Relaxed structures from a DFT study of As on C's site in C (Fd-3m)

They can include metastable forms and reference structures, such as a clean host or a free molecule. Learned potentials proposed many of the starting structures, and made any amorphous part.

A periodic cell (AsC279, atomic moments summing to 0.4 μB), relaxed in r2SCAN:
280
Lattice="0 -7.1195 10.6792 -7.1195 -10.6792 0 10.6792 0 -7.1195" pbc="T T T"
As 4.007 -10.229 -6.673
C 9.301 -1.382 -6.685
C 4.894 -7.549 -5.785
C 6.676 -5.78 -5.785
C 8.452 -4.008 -5.784
C 8.439 -0.445 -5.785
C 2.981 -9.211 -5.657
C 2.179 -10.222 -4.853
C 3.991 -8.41 -4.853
C 5.785 -6.667 -4.893
C 7.564 -4.894 -4.893
C 5.782 -3.115 -4.894
C 9.343 -3.122 -4.892
C 7.559 -1.337 -4.893
C 3.115 -11.123 -3.994
C 1.305 -9.341 -3.977
C 4.893 -9.343 -3.996
C 6.674 -7.564 -4.005
C 3.11 -7.532 -3.977
C 4.894 -5.777 -4.002
C 6.675 -4.004 -4.004
C 4.894 -2.225 -4.004
C 8.454 -2.226 -4.005
C 6.671 -0.445 -4.003
C 2.223 -12.016 -3.111
C 0.43 -10.232 -3.1
C 4.003 -10.233 -3.109
C 5.785 -8.452 -3.113
C 2.217 -8.445 -3.102
C 0.444 -6.671 -3.113
C 4.001 -6.658 -3.101
C 7.564 -6.674 -3.116
C 2.225 -4.891 -3.112
C 5.785 -4.892 -3.114
C 4.005 -3.114 -3.113
C 7.565 -3.115 -3.115
C 5.786 -1.337 -3.114
C 3.115 -12.906 -2.222
C -2.22 -11.124 -2.226
C 1.333 -11.123 -2.22
C 4.896 -11.123 -2.223
C -0.451 -9.342 -2.217
C 3.111 -9.341 -2.22
C 1.331 -7.559 -2.218
C 4.891 -7.56 -2.223
C -0.444 -5.782 -2.225
C 3.115 -5.776 -2.216
C 6.674 -5.783 -2.226
C 1.336 -4.007 -2.225
C 4.896 -4.003 -2.223
C 8.455 -4.005 -2.226
C 3.116 -2.225 -2.223
C 6.677 -2.225 -2.225
C 2.224 -13.794 -1.335
C 0.446 -12.015 -1.333
C 4.004 -12.009 -1.337
C -1.335 -10.234 -1.331
C 2.223 -10.233 -1.332
C 5.784 -10.233 -1.334
C 0.443 -8.452 -1.33
C 4.003 -8.452 -1.333
C 7.562 -8.455 -1.338
C -3.1 -8.446 -1.339
C -1.331 -6.671 -1.335
C 2.224 -6.671 -1.331
C 5.78 -6.674 -1.338
C 0.447 -4.897 -1.334
C 4.006 -4.891 -1.33
C 7.565 -4.895 -1.337
C 2.229 -3.12 -1.335
C 5.788 -3.115 -1.335
C 4.012 -1.336 -1.335
C 4.895 -12.896 -0.453
C 6.665 -7.565 -0.453
C 3.116 -14.682 -0.449
C 1.335 -12.904 -0.444
C -3.987 -11.123 -0.444
C -0.443 -11.124 -0.443
C 3.113 -11.122 -0.445
C -2.219 -9.341 -0.444
C 1.334 -9.342 -0.443
C 4.891 -9.344 -0.446
C -0.443 -7.562 -0.442
C 3.114 -7.563 -0.443
C -3.974 -7.532 -0.447
C -2.216 -5.777 -0.445
C 1.336 -5.784 -0.442
C 4.894 -5.785 -0.444
C 8.452 -5.785 -0.45
C -0.444 -4.009 -0.446
C 3.12 -4.008 -0.441
C 6.676 -4.006 -0.445
C 1.337 -2.24 -0.443
C 4.902 -2.228 -0.443
C 0.446 -13.795 0.445
C 4.007 -13.779 0.43
C -1.329 -12.015 0.446
C 2.223 -12.012 0.445
C 5.784 -12.009 0.442
C -3.104 -10.234 0.447
C 0.446 -10.232 0.446
C 4.003 -10.234 0.444
C -1.331 -8.451 0.447
C 2.225 -8.454 0.446
C 5.78 -8.455 0.442
C -4.85 -8.411 0.434
C -3.099 -6.659 0.443
C 0.446 -6.673 0.447
C 4.005 -6.676 0.446
C 7.551 -6.678 0.43
C -1.33 -4.894 0.445
C 2.228 -4.899 0.448
C 5.789 -4.899 0.445
C 9.343 -4.894 0.441
C 0.448 -3.124 0.446
C 4.022 -3.131 0.448
C 2.27 -1.381 0.458
C 1.335 -14.685 1.335
C -3.973 -12.934 1.338
C -0.442 -12.905 1.336
C 3.114 -12.898 1.332
C -2.216 -11.126 1.338
C 1.334 -11.122 1.335
C 4.892 -11.123 1.332
C -3.991 -9.343 1.335
C -0.442 -9.342 1.336
C 3.114 -9.343 1.335
C 6.666 -9.349 1.331
C -2.219 -7.56 1.336
C 1.336 -7.565 1.336
C 4.893 -7.566 1.334
C 8.425 -7.57 1.307
C -0.443 -5.785 1.337
C 3.116 -5.787 1.336
C 6.673 -5.789 1.332
C 10.236 -5.785 1.324
C 1.339 -4.013 1.339
C 4.904 -4.014 1.335
C -0.444 -2.241 1.335
C -5.651 -11.261 1.463
C 4.017 -15.532 2.182
C -1.331 -13.798 2.225
C 2.223 -13.787 2.223
C -3.1 -12.021 2.231
C 0.446 -12.012 2.224
C 4.002 -12.011 2.223
C -1.33 -10.233 2.226
C 2.224 -10.233 2.224
C 5.779 -10.237 2.223
C -3.109 -8.451 2.227
C 0.447 -8.454 2.226
C 4.003 -8.456 2.224
C 7.55 -8.463 2.218
C -1.332 -6.675 2.227
C 2.226 -6.677 2.226
C 5.782 -6.678 2.224
C 9.302 -6.688 2.184
C 0.448 -4.899 2.227
C 4.008 -4.901 2.226
C 7.561 -4.895 2.222
C 2.234 -3.13 2.232
C -6.661 -12.06 2.267
C -4.851 -10.246 2.265
C 1.322 -16.466 3.114
C -0.447 -14.683 3.114
C 3.113 -14.669 3.114
C -5.78 -12.934 3.143
C -2.218 -12.907 3.117
C 1.332 -12.898 3.115
C 4.893 -12.899 3.112
C -3.974 -11.129 3.143
C -0.443 -11.122 3.115
C 3.113 -11.122 3.113
C 6.666 -11.13 3.113
C 8.425 -9.376 3.113
C -2.22 -9.343 3.117
C 1.336 -9.344 3.115
C 4.891 -9.346 3.113
C -0.443 -7.564 3.116
C 3.115 -7.566 3.115
C 6.668 -7.569 3.112
C -2.225 -5.785 3.115
C 1.337 -5.787 3.116
C 4.895 -5.788 3.115
C -0.444 -4.011 3.118
C 3.12 -4.014 3.119
C -1.337 -15.575 4.004
C 2.18 -15.53 4.015
C -3.112 -13.796 4.006
C 0.43 -13.78 4.005
C 4.002 -13.782 4.004
C -4.887 -12.02 4.016
C -1.335 -12.011 4.006
C 2.223 -12.01 4.004
C 5.78 -12.015 4.004
C 7.548 -10.251 4.003
C -3.101 -10.234 4.018
C 0.446 -10.233 4.005
C 4.003 -10.234 4.004
C -1.333 -8.453 4.005
C 2.226 -8.455 4.004
C 5.78 -8.457 4.004
C 0.447 -6.677 4.005
C 4.006 -6.677 4.005
C 7.555 -6.677 4.003
C -1.335 -4.897 4.005
C 2.228 -4.9 4.007
C 0.447 -3.132 4.019
C -0.449 -16.462 4.894
C -2.224 -14.684 4.894
C 1.304 -14.652 4.896
C -4 -12.906 4.899
C -0.452 -12.897 4.894
C 3.112 -12.896 4.897
C -2.219 -11.123 4.9
C 1.334 -11.121 4.894
C 4.893 -11.122 4.895
C -4.005 -9.343 4.896
C -0.444 -9.344 4.894
C 3.115 -9.344 4.894
C 6.668 -9.348 4.894
C -2.226 -7.565 4.893
C 1.337 -7.565 4.893
C 4.894 -7.567 4.894
C -0.445 -5.787 4.894
C 3.117 -5.787 4.894
C 1.337 -4.013 4.902
C -3.111 -15.574 5.781
C 0.431 -15.566 5.79
C -4.892 -13.795 5.785
C -1.338 -13.791 5.785
C 2.217 -13.779 5.79
C -3.113 -12.014 5.787
C 0.442 -12.012 5.782
C 4.004 -12.01 5.786
C -1.332 -10.236 5.784
C 2.226 -10.234 5.784
C 0.446 -8.455 5.782
C 4.005 -8.457 5.784
C -1.335 -6.676 5.782
C 2.227 -6.677 5.783
C 5.786 -6.675 5.781
C 0.446 -4.898 5.786
C -2.217 -16.463 6.667
C -4 -14.681 6.669
C -0.45 -14.679 6.677
C -2.226 -12.903 6.675
C 1.331 -12.897 6.677
C -4.006 -11.122 6.673
C -0.444 -11.129 6.669
C 3.114 -11.121 6.676
C -2.228 -9.347 6.668
C 1.336 -9.347 6.671
C -0.446 -7.568 6.669
C 3.119 -7.564 6.671
C 1.338 -5.786 6.672
C -3.099 -17.352 7.551
C -4.887 -15.568 7.552
C -1.334 -15.571 7.565
C -3.114 -13.792 7.564
C -1.335 -12.017 7.562
C -3.117 -10.235 7.562
C 0.446 -10.248 7.552
C -1.341 -8.462 7.552
C 2.228 -8.457 7.561
C 0.447 -6.676 7.558
C -3.974 -16.461 8.428
C -5.781 -14.653 8.425
C -0.447 -9.373 8.427
C 1.337 -7.564 8.444
C -2.219 -14.678 8.453
C -4.003 -12.898 8.451
C -2.228 -11.129 8.45
C -4.848 -17.341 9.302
C -4.889 -13.78 9.338
C -3.115 -12.013 9.342
C -1.341 -10.248 9.338
C 0.434 -8.501 9.304
C -5.651 -16.331 10.106
C -0.576 -7.701 10.108

A periodic cell (AsC127, charge +1), relaxed in HSE06:
128
Lattice="7.1195 -7.1195 0 7.1195 0 7.1195 0 -7.1195 7.1195" pbc="T T T"
C 4.875 -3.984 1.334
C 3.136 -2.245 1.335
C 6.548 -5.659 1.459
C 1.462 -0.573 1.463
C 3.995 -4.892 2.226
C 2.226 -3.123 2.226
C 7.573 -8.493 2.264
C 5.744 -6.666 2.263
C 6.675 -7.564 3.127
C 4.875 -5.784 3.134
C 8.454 -5.785 3.127
C 3.115 -4.005 3.113
C 6.675 -3.984 3.134
C 1.337 -2.245 3.135
C 4.896 -2.224 3.113
C 3.136 -0.446 3.135
C 7.564 -10.234 4.004
C 5.781 -8.456 4.008
C 9.346 -8.456 4.013
C 4.003 -6.673 4.003
C 7.563 -6.675 4.012
C 2.226 -4.892 3.995
C 5.782 -4.892 4.012
C 4.004 -3.114 4.004
C 6.676 -9.343 4.895
C 4.896 -7.563 4.895
C 8.455 -7.565 4.899
C 3.136 -5.783 4.873
C 6.675 -5.784 4.898
C 10.233 -5.785 4.895
C 1.337 -3.983 4.873
C 4.896 -4.005 4.894
C 8.454 -4.005 4.895
C 3.115 -2.224 4.894
C 6.675 -2.245 4.874
C 4.875 -0.445 4.873
C 7.572 -11.974 5.744
C 2.263 -6.663 5.744
C 5.781 -10.23 5.782
C 9.345 -10.225 5.781
C 4.006 -8.455 5.782
C 7.562 -8.452 5.785
C 11.115 -8.456 5.782
C 5.785 -6.675 5.785
C 9.341 -6.673 5.785
C 4.013 -4.892 5.781
C 7.564 -4.896 5.785
C 5.782 -3.123 5.782
C 1.462 -5.656 6.545
C 6.548 -0.569 6.548
C 6.675 -11.111 6.674
C 4.896 -9.342 6.674
C 8.455 -9.339 6.673
C 3.127 -7.563 6.674
C 6.676 -7.563 6.674
C 10.23 -7.564 6.673
C 4.9 -5.784 6.673
C 8.454 -5.785 6.674
C 12.001 -5.784 6.674
C 3.136 -3.984 6.673
C 6.675 -4.009 6.673
C 10.233 -4.005 6.674
C 4.875 -2.245 6.674
C 8.454 -2.237 6.675
As 7.567 -13.793 7.564
C 5.743 -11.974 7.572
C 9.383 -11.974 7.553
C 4.003 -10.234 7.564
C 7.563 -10.225 7.563
C 11.123 -10.233 7.562
C 2.263 -8.494 7.575
C 5.785 -8.453 7.563
C 9.341 -8.452 7.564
C 12.864 -8.492 7.555
C 4.012 -6.674 7.564
C 7.563 -6.674 7.563
C 11.114 -6.674 7.564
C 5.785 -4.896 7.564
C 9.341 -4.896 7.563
C 7.563 -3.123 7.564
C 8.454 -11.112 8.453
C 6.674 -9.339 8.454
C 10.233 -9.343 8.453
C 4.9 -7.565 8.454
C 8.454 -7.563 8.453
C 12.002 -7.564 8.453
C 3.127 -5.785 8.453
C 6.676 -5.785 8.453
C 10.23 -5.784 8.454
C 4.896 -4.006 8.453
C 8.456 -4.009 8.454
C 6.675 -2.237 8.454
C 11.126 -12.012 9.345
C 5.781 -10.226 9.345
C 9.344 -10.23 9.345
C 12.901 -10.238 9.345
C 4.012 -8.456 9.346
C 7.564 -8.452 9.342
C 11.119 -8.456 9.345
C 5.785 -6.673 9.342
C 9.341 -6.675 9.342
C 7.562 -4.896 9.342
C 9.383 -13.804 9.384
C 7.553 -11.975 9.383
C 10.234 -11.124 10.233
C 8.454 -9.343 10.232
C 12.014 -9.344 10.234
C 6.674 -7.564 10.228
C 10.233 -7.563 10.232
C 4.896 -5.785 10.232
C 8.455 -5.783 10.228
C 6.676 -4.005 10.232
C 11.123 -13.794 11.124
C 9.344 -12.012 11.127
C 12.901 -12.012 11.119
C 7.562 -10.234 11.123
C 11.122 -10.234 11.123
C 5.782 -8.456 11.115
C 9.344 -8.455 11.119
C 7.563 -6.674 11.114
C 12.014 -11.123 12.013
C 10.234 -9.344 12.013
C 8.454 -7.563 12.001
C 6.675 -5.784 12
C 12.864 -13.802 12.864
C 11.119 -12.012 12.902
C 9.344 -10.237 12.902
C 7.553 -8.493 12.864

A periodic cell (AsC127, net moment 1 μB), relaxed in HSE06:
128
Lattice="7.1195 -7.1195 0 7.1195 0 7.1195 0 -7.1195 7.1195" pbc="T T T"
C 4.872 -3.981 1.331
C 3.139 -2.248 1.332
C 6.541 -5.65 1.452
C 1.471 -0.581 1.453
C 3.994 -4.891 2.225
C 2.228 -3.125 2.227
C 7.577 -8.493 2.259
C 5.744 -6.659 2.26
C 6.678 -7.56 3.115
C 4.872 -5.782 3.132
C 8.45 -5.787 3.116
C 3.115 -4.005 3.113
C 6.672 -3.981 3.132
C 1.339 -2.248 3.132
C 4.897 -2.226 3.112
C 3.138 -0.447 3.131
C 7.567 -10.234 4.004
C 5.783 -8.454 4.003
C 9.346 -8.458 4.01
C 4.003 -6.67 4.004
C 7.562 -6.673 4.005
C 2.227 -4.891 3.998
C 5.78 -4.891 4.01
C 4.003 -3.114 4.004
C 6.676 -9.342 4.893
C 4.896 -7.563 4.893
C 8.455 -7.564 4.894
C 3.137 -5.782 4.876
C 6.674 -5.784 4.894
C 10.232 -5.786 4.893
C 1.339 -3.98 4.876
C 4.896 -4.003 4.895
C 8.453 -4.006 4.893
C 3.115 -2.224 4.895
C 6.673 -2.247 4.876
C 4.872 -0.446 4.876
C 7.577 -11.975 5.749
C 2.264 -6.658 5.749
C 5.783 -10.228 5.78
C 9.347 -10.224 5.78
C 4.008 -8.454 5.781
C 7.564 -8.451 5.782
C 11.114 -8.457 5.782
C 5.786 -6.674 5.783
C 9.341 -6.674 5.782
C 4.013 -4.889 5.782
C 7.563 -4.896 5.783
C 5.779 -3.125 5.782
C 1.47 -5.648 6.555
C 6.542 -0.578 6.556
C 6.676 -11.11 6.673
C 4.898 -9.342 6.673
C 8.455 -9.338 6.673
C 3.13 -7.562 6.675
C 6.677 -7.563 6.673
C 10.229 -7.564 6.673
C 4.901 -5.783 6.673
C 8.454 -5.785 6.673
C 12 -5.785 6.675
C 3.139 -3.98 6.676
C 6.674 -4.01 6.674
C 10.232 -4.007 6.673
C 4.872 -2.248 6.677
C 8.453 -2.239 6.675
As 7.563 -13.793 7.564
C 5.742 -11.973 7.57
C 9.385 -11.972 7.554
C 4.004 -10.234 7.564
C 7.564 -10.223 7.563
C 11.124 -10.233 7.563
C 2.266 -8.496 7.573
C 5.785 -8.453 7.562
C 9.341 -8.452 7.564
C 12.862 -8.494 7.557
C 4.014 -6.674 7.563
C 7.563 -6.674 7.564
C 11.113 -6.674 7.563
C 5.785 -4.896 7.565
C 9.341 -4.896 7.563
C 7.564 -3.125 7.564
C 8.453 -11.109 8.452
C 6.674 -9.338 8.453
C 10.232 -9.341 8.454
C 4.901 -7.565 8.454
C 8.454 -7.563 8.454
C 12 -7.562 8.452
C 3.13 -5.786 8.452
C 6.677 -5.786 8.454
C 10.229 -5.783 8.454
C 4.898 -4.006 8.454
C 8.456 -4.01 8.454
C 6.676 -2.238 8.453
C 11.128 -12.013 9.346
C 5.779 -10.223 9.345
C 9.342 -10.229 9.345
C 12.903 -10.239 9.347
C 4.014 -8.459 9.346
C 7.563 -8.452 9.344
C 11.117 -8.453 9.346
C 5.786 -6.674 9.344
C 9.341 -6.674 9.345
C 7.564 -4.897 9.345
C 9.384 -13.809 9.378
C 7.548 -11.973 9.379
C 10.234 -11.124 10.232
C 8.453 -9.341 10.234
C 12.014 -9.343 10.233
C 6.674 -7.564 10.233
C 10.232 -7.563 10.234
C 4.896 -5.786 10.234
C 8.454 -5.784 10.233
C 6.676 -4.006 10.234
C 11.123 -13.797 11.123
C 9.342 -12.014 11.123
C 12.902 -12.014 11.124
C 7.559 -10.234 11.123
C 11.122 -10.234 11.123
C 5.78 -8.457 11.117
C 9.342 -8.454 11.124
C 7.562 -6.674 11.122
C 12.014 -11.124 12.013
C 10.234 -9.343 12.014
C 8.45 -7.561 12.011
C 6.677 -5.787 12.012
C 12.863 -13.808 12.868
C 11.117 -12.014 12.9
C 9.342 -10.239 12.901
C 7.548 -8.494 12.868

A periodic cell (AsC127, charge -1, net moment 2 μB), relaxed in HSE06:
128
Lattice="7.1195 -7.1195 0 7.1195 0 7.1195 0 -7.1195 7.1195" pbc="T T T"
C 4.871 -3.971 1.343
C 3.127 -2.24 1.333
C 1.449 -0.561 1.444
C 6.544 -5.599 1.507
C 3.994 -4.883 2.234
C 2.221 -3.119 2.23
C 7.568 -8.479 2.253
C 5.747 -6.639 2.271
C 6.675 -7.551 3.118
C 4.869 -5.769 3.145
C 8.448 -5.776 3.126
C 3.109 -4.001 3.117
C 6.674 -3.97 3.146
C 1.331 -2.242 3.133
C 4.892 -2.219 3.114
C 3.126 -0.441 3.13
C 7.562 -10.231 4.007
C 9.339 -8.454 4.011
C 5.781 -8.447 4.007
C 3.999 -6.664 4.011
C 7.56 -6.667 4.011
C 2.22 -4.888 4.002
C 5.774 -4.881 4.018
C 4 -3.111 4.007
C 6.673 -9.338 4.897
C 4.892 -7.558 4.897
C 8.452 -7.56 4.899
C 3.125 -5.781 4.885
C 6.672 -5.777 4.9
C 10.236 -5.783 4.899
C 1.332 -3.981 4.881
C 4.893 -4.002 4.9
C 8.453 -4.005 4.896
C 6.673 -2.253 4.868
C 3.109 -2.221 4.897
C 4.869 -0.453 4.869
C 7.567 -11.982 5.761
C 5.783 -10.225 5.788
C 9.341 -10.223 5.784
C 11.114 -8.458 5.78
C 4.003 -8.45 5.786
C 7.562 -8.448 5.787
C 2.248 -6.657 5.759
C 5.782 -6.668 5.787
C 9.344 -6.672 5.787
C 4.004 -4.888 5.786
C 7.561 -4.893 5.786
C 5.775 -3.125 5.779
C 6.543 -0.623 6.506
C 1.449 -5.66 6.57
C 6.675 -11.109 6.686
C 4.893 -9.339 6.678
C 8.454 -9.335 6.678
C 3.117 -7.559 6.679
C 6.674 -7.558 6.677
C 10.237 -7.561 6.676
C 4.894 -5.78 6.677
C 8.455 -5.782 6.677
C 12.023 -5.791 6.686
C 3.127 -3.983 6.681
C 6.672 -4.008 6.674
C 10.237 -4.006 6.678
C 4.871 -2.252 6.671
C 8.451 -2.24 6.671
C 12.866 -8.499 7.54
As 7.476 -13.79 7.567
C 5.746 -11.963 7.593
C 9.37 -11.976 7.558
C 4 -10.228 7.57
C 7.561 -10.219 7.57
C 11.12 -10.234 7.563
C 2.25 -8.485 7.576
C 5.782 -8.449 7.567
C 9.345 -8.448 7.567
C 4.002 -6.671 7.567
C 7.562 -6.671 7.567
C 11.124 -6.671 7.567
C 5.782 -4.893 7.566
C 9.345 -4.894 7.567
C 7.561 -3.121 7.563
C 12.023 -7.551 8.448
C 6.674 -2.232 8.448
C 8.45 -11.102 8.461
C 6.672 -9.334 8.46
C 10.237 -9.336 8.455
C 4.895 -7.562 8.456
C 8.456 -7.559 8.457
C 3.117 -5.783 8.454
C 6.674 -5.783 8.456
C 10.237 -5.781 8.457
C 4.893 -4.004 8.456
C 8.453 -4.007 8.455
C 11.122 -12.012 9.348
C 9.343 -10.222 9.348
C 12.902 -10.236 9.345
C 4.004 -8.453 9.347
C 7.561 -8.448 9.347
C 11.127 -8.445 9.344
C 5.782 -6.673 9.346
C 9.345 -6.67 9.346
C 7.562 -4.894 9.347
C 9.368 -13.804 9.375
C 7.545 -11.953 9.4
C 5.774 -10.217 9.355
C 10.233 -11.12 10.236
C 8.453 -9.338 10.237
C 12.017 -9.338 10.234
C 6.672 -7.565 10.233
C 10.237 -7.559 10.235
C 4.893 -5.783 10.236
C 8.453 -5.783 10.235
C 6.672 -4.004 10.236
C 11.119 -13.796 11.122
C 9.343 -12.01 11.13
C 12.901 -12.015 11.127
C 7.556 -10.231 11.127
C 11.124 -10.23 11.127
C 5.775 -8.46 11.115
C 9.342 -8.451 11.122
C 7.56 -6.676 11.122
C 12.017 -11.123 12.018
C 10.233 -9.341 12.017
C 8.448 -7.566 12.007
C 6.675 -5.792 12.015
C 12.866 -13.822 12.862
C 11.127 -12.016 12.908
C 9.344 -10.239 12.904
C 7.545 -8.509 12.853

A periodic cell (AsC127, charge -1), relaxed in HSE06:
128
Lattice="7.1195 -7.1195 0 7.1195 0 7.1195 0 -7.1195 7.1195" pbc="T T T"
C 4.869 -3.978 1.326
C 3.142 -2.251 1.328
C 6.535 -5.643 1.442
C 1.478 -0.589 1.44
C 3.994 -4.889 2.224
C 2.23 -3.125 2.227
C 7.581 -8.491 2.25
C 5.744 -6.652 2.254
C 6.681 -7.556 3.102
C 4.87 -5.781 3.127
C 8.445 -5.789 3.102
C 3.114 -4.004 3.113
C 6.67 -3.978 3.129
C 1.341 -2.25 3.128
C 4.897 -2.227 3.111
C 3.138 -0.448 3.126
C 7.57 -10.234 4.004
C 5.785 -8.451 3.998
C 9.347 -8.459 4.006
C 4.003 -6.667 4.005
C 7.561 -6.673 3.997
C 2.228 -4.889 4.001
C 5.778 -4.888 4.006
C 4.003 -3.114 4.004
C 6.677 -9.34 4.889
C 4.897 -7.561 4.89
C 8.454 -7.563 4.889
C 3.139 -5.78 4.881
C 6.674 -5.784 4.889
C 10.231 -5.787 4.89
C 1.341 -3.978 4.88
C 4.897 -4.002 4.897
C 8.452 -4.008 4.891
C 6.67 -2.25 4.879
C 3.114 -2.225 4.895
C 4.87 -0.448 4.88
C 7.582 -11.977 5.757
C 5.787 -10.226 5.778
C 9.349 -10.223 5.78
C 4.01 -8.452 5.778
C 11.113 -8.458 5.783
C 7.566 -8.45 5.779
C 2.265 -6.652 5.756
C 5.787 -6.672 5.78
C 9.34 -6.676 5.779
C 4.014 -4.886 5.783
C 7.562 -4.896 5.78
C 5.775 -3.126 5.783
C 1.481 -5.639 6.566
C 6.534 -0.589 6.566
C 6.678 -11.108 6.673
C 4.899 -9.341 6.671
C 8.456 -9.337 6.674
C 3.132 -7.561 6.675
C 6.678 -7.561 6.671
C 10.23 -7.565 6.673
C 4.903 -5.782 6.674
C 8.454 -5.786 6.671
C 12 -5.787 6.676
C 3.143 -3.977 6.68
C 6.673 -4.011 6.674
C 10.232 -4.009 6.671
C 4.868 -2.251 6.681
C 8.452 -2.242 6.676
As 7.557 -13.792 7.561
C 5.741 -11.973 7.567
C 9.389 -11.969 7.558
C 4.005 -10.233 7.562
C 7.565 -10.22 7.563
C 11.124 -10.233 7.566
C 2.268 -8.499 7.568
C 5.786 -8.453 7.561
C 9.341 -8.451 7.565
C 12.859 -8.497 7.56
C 4.016 -6.674 7.563
C 7.563 -6.674 7.564
C 11.111 -6.674 7.564
C 5.786 -4.895 7.566
C 9.341 -4.897 7.562
C 7.564 -3.128 7.564
C 8.453 -11.105 8.452
C 6.674 -9.337 8.453
C 10.231 -9.339 8.456
C 4.902 -7.566 8.453
C 8.454 -7.562 8.456
C 11.999 -7.561 8.452
C 3.132 -5.787 8.452
C 6.678 -5.787 8.456
C 10.23 -5.783 8.454
C 4.899 -4.007 8.456
C 8.456 -4.011 8.454
C 6.678 -2.24 8.453
C 11.13 -12.016 9.349
C 5.775 -10.222 9.344
C 9.34 -10.226 9.347
C 12.906 -10.241 9.349
C 4.014 -8.462 9.344
C 7.561 -8.452 9.347
C 11.116 -8.45 9.348
C 5.787 -6.676 9.347
C 9.341 -6.671 9.348
C 7.566 -4.898 9.348
C 9.383 -13.815 9.37
C 7.542 -11.973 9.372
C 10.234 -11.125 10.232
C 8.452 -9.34 10.236
C 12.015 -9.343 10.232
C 6.674 -7.564 10.239
C 10.231 -7.561 10.237
C 4.897 -5.787 10.237
C 8.454 -5.785 10.239
C 6.677 -4.008 10.238
C 11.122 -13.801 11.122
C 9.339 -12.016 11.118
C 12.904 -12.017 11.13
C 7.555 -10.234 11.123
C 11.122 -10.234 11.123
C 5.778 -8.46 11.121
C 9.339 -8.452 11.13
C 7.561 -6.675 11.13
C 12.015 -11.125 12.014
C 10.234 -9.343 12.015
C 8.446 -7.559 12.024
C 6.681 -5.792 12.027
C 12.864 -13.816 12.875
C 11.116 -12.018 12.898
C 9.34 -10.241 12.9
C 7.542 -8.495 12.874

A periodic cell (AsC127, charge +1), relaxed in DD-RSH-CAM:
128
Lattice="7.1195 -7.1195 0 7.1195 0 7.1195 0 -7.1195 7.1195" pbc="T T T"
C 4.875 -3.984 1.334
C 3.136 -2.245 1.335
C 6.548 -5.659 1.459
C 1.462 -0.573 1.463
C 3.995 -4.892 2.226
C 2.226 -3.123 2.226
C 7.573 -8.493 2.264
C 5.744 -6.666 2.263
C 6.675 -7.564 3.127
C 4.875 -5.784 3.134
C 8.454 -5.785 3.127
C 3.115 -4.005 3.113
C 6.675 -3.984 3.134
C 1.337 -2.245 3.135
C 4.896 -2.224 3.113
C 3.136 -0.446 3.135
C 7.564 -10.234 4.004
C 5.781 -8.456 4.008
C 9.346 -8.456 4.013
C 4.003 -6.673 4.003
C 7.563 -6.675 4.012
C 2.226 -4.892 3.995
C 5.782 -4.892 4.012
C 4.004 -3.114 4.004
C 6.676 -9.343 4.895
C 4.896 -7.563 4.895
C 8.455 -7.565 4.899
C 3.136 -5.783 4.873
C 6.675 -5.784 4.898
C 10.233 -5.785 4.895
C 1.337 -3.983 4.873
C 4.896 -4.005 4.894
C 8.454 -4.005 4.895
C 3.115 -2.224 4.894
C 6.675 -2.245 4.874
C 4.875 -0.445 4.873
C 7.572 -11.974 5.744
C 2.263 -6.663 5.744
C 5.781 -10.23 5.782
C 9.345 -10.225 5.781
C 4.006 -8.455 5.782
C 7.562 -8.452 5.785
C 11.115 -8.456 5.782
C 5.785 -6.675 5.785
C 9.341 -6.673 5.785
C 4.013 -4.892 5.781
C 7.564 -4.896 5.785
C 5.782 -3.123 5.782
C 1.462 -5.656 6.545
C 6.548 -0.569 6.548
C 6.675 -11.111 6.674
C 4.896 -9.342 6.674
C 8.455 -9.339 6.673
C 3.127 -7.563 6.674
C 6.676 -7.563 6.674
C 10.23 -7.564 6.673
C 4.9 -5.784 6.673
C 8.454 -5.785 6.674
C 12.001 -5.784 6.674
C 3.136 -3.984 6.673
C 6.675 -4.009 6.673
C 10.233 -4.005 6.674
C 4.875 -2.245 6.674
C 8.454 -2.237 6.675
As 7.567 -13.793 7.564
C 5.743 -11.974 7.572
C 9.383 -11.974 7.553
C 4.003 -10.234 7.564
C 7.563 -10.225 7.563
C 11.123 -10.233 7.562
C 2.263 -8.494 7.575
C 5.785 -8.453 7.563
C 9.341 -8.452 7.564
C 12.864 -8.492 7.555
C 4.012 -6.674 7.564
C 7.563 -6.674 7.563
C 11.114 -6.674 7.564
C 5.785 -4.896 7.564
C 9.341 -4.896 7.563
C 7.563 -3.123 7.564
C 8.454 -11.112 8.453
C 6.674 -9.339 8.454
C 10.233 -9.343 8.453
C 4.9 -7.565 8.454
C 8.454 -7.563 8.453
C 12.002 -7.564 8.453
C 3.127 -5.785 8.453
C 6.676 -5.785 8.453
C 10.23 -5.784 8.454
C 4.896 -4.006 8.453
C 8.456 -4.009 8.454
C 6.675 -2.237 8.454
C 11.126 -12.012 9.345
C 5.781 -10.226 9.345
C 9.344 -10.23 9.345
C 12.901 -10.238 9.345
C 4.012 -8.456 9.346
C 7.564 -8.452 9.342
C 11.119 -8.456 9.345
C 5.785 -6.673 9.342
C 9.341 -6.675 9.342
C 7.562 -4.896 9.342
C 9.383 -13.804 9.384
C 7.553 -11.975 9.383
C 10.234 -11.124 10.233
C 8.454 -9.343 10.232
C 12.014 -9.344 10.234
C 6.674 -7.564 10.228
C 10.233 -7.563 10.232
C 4.896 -5.785 10.232
C 8.455 -5.783 10.228
C 6.676 -4.005 10.232
C 11.123 -13.794 11.124
C 9.344 -12.012 11.127
C 12.901 -12.012 11.119
C 7.562 -10.234 11.123
C 11.122 -10.234 11.123
C 5.782 -8.456 11.115
C 9.344 -8.455 11.119
C 7.563 -6.674 11.114
C 12.014 -11.123 12.013
C 10.234 -9.344 12.013
C 8.454 -7.563 12.001
C 6.675 -5.784 12
C 12.864 -13.802 12.864
C 11.119 -12.012 12.902
C 9.344 -10.237 12.902
C 7.553 -8.493 12.864
